Crystal record: Mn4Fe3Pd (Fmmm)

Mn4Fe3Pd was modelled from Mn4Fe3Co (Fmmm; itself made from Fe by substitution) by replacing Co by Ni, then replacing Ni by Pd.

Quantum ESPRESSO relaxed the cell in PBEsol, with GBRV 1.5 ultrasoft PBEsol pseudopotentials, cutoffs of 45 Ry for the orbitals and 360 Ry for the density, and Gaussian smearing of 0.1 eV. That geometry also served for r2SCAN (VASP) and TM (VASP).

Computing times, on virtual CPUs of a shared AMD EPYC server
Method | k-points | One run
PBEsol (Quantum ESPRESSO) | 10×10×10 | 7.5 min on 16 CPUs
r2SCAN (VASP) | 10×10×10 | not given
TM (VASP) | 10×10×10 | not given
RPA@PBEsol (VASP) | n/a | not given
PBEsol+DMFT (w2dynamics) | 8×8×8 | not given
One run is the wall time to compute the 8-atom cell from scratch, at fixed geometry with those k-points, plus any analysis of its bands, orbitals and charges, which differs between methods. The RPA's time for a cell covers about twenty starts of its program, on the primitive cell and several k-meshes, which count as one run. DMFT's k-points and times are for primitive cells, which can have fewer atoms, and one run covers its bands and all the iterations of its loop.

The formation energy's elemental references include antiferromagnetic fcc Mn. TM is Tao and Mo's meta-GGA, which comes from an expansion of the density matrix. The density of states is a broadened average over interpolated bands, and can be 20% or more from the value at the Fermi level itself. The spins were started parallel, and another order may lie lower.

Property | Method and value
Formation energy (eV/atom) | PBEsol gives 0.211
Spin moment per atom (μB) | PBEsol gives 1.59, r2SCAN gives 2.64, TM gives 1.59
Volume per atom (Å³) | PBEsol gives 11.51
Density of states at E_F (states/eV per atom) | PBEsol gives 1.47, r2SCAN gives 1.06, TM gives 1.04

It has no band gap in PBEsol, and the states at the Fermi level are mainly Mn d and Fe d. The machine-learned potential MACE-MPA-0 has no result, as it relaxes the parent to another structure. Dynamical mean-field theory (PBEsol+DMFT in w2dynamics; U = 6.6 eV and J = 0.82 eV on Fe d; U = 6 eV and J = 0.76 eV on Mn d; U = 5.1 eV and J = 0.7 eV on Pd d) describes the paramagnet at 600 K. Such results depend on U and J. The paramagnet is a bad metal, in which d electrons of Mn and Fe scatter too strongly to form quasiparticles, so it has no mass enhancement. It has unscreened d moments of up to 2.7 μB.

In PBEsol it is unstable against its elements. The RPA's numerical error is about 5 meV per atom in a crystal with a clear gap and 15 in one without (40 in a magnetic metal), or at times three times that, so it doesn't resolve smaller differences. Its formation energies count from magnetic elements whose own energies can be 0.1 to 0.2 eV per atom off. In RPA@PBEsol (VASP), at the PBEsol geometry and so with some strain energy, this crystal's formation energy from the elements is 0.119 eV/atom.

The crystal is orthorhombic (Fmmm). Its primitive cell in JSON:
{"lattice_angstrom": [[0.0, 4.0658, 4.0349], [-2.807, 4.0658, 0.0], [-2.807, 0.0, 4.0349]], "species": ["Mn", "Mn", "Mn", "Mn", "Fe", "Fe", "Fe", "Pd"], "fractional": [[0.0, 0.5, 0.0], [0.5, 0.0, 0.0], [0.0, 0.5, 0.5], [0.5, 0.0, 0.5], [0.0, 0.0, 0.0], [0.5, 0.5, 0.0], [0.0, 0.0, 0.5], [0.5, 0.5, 0.5]]}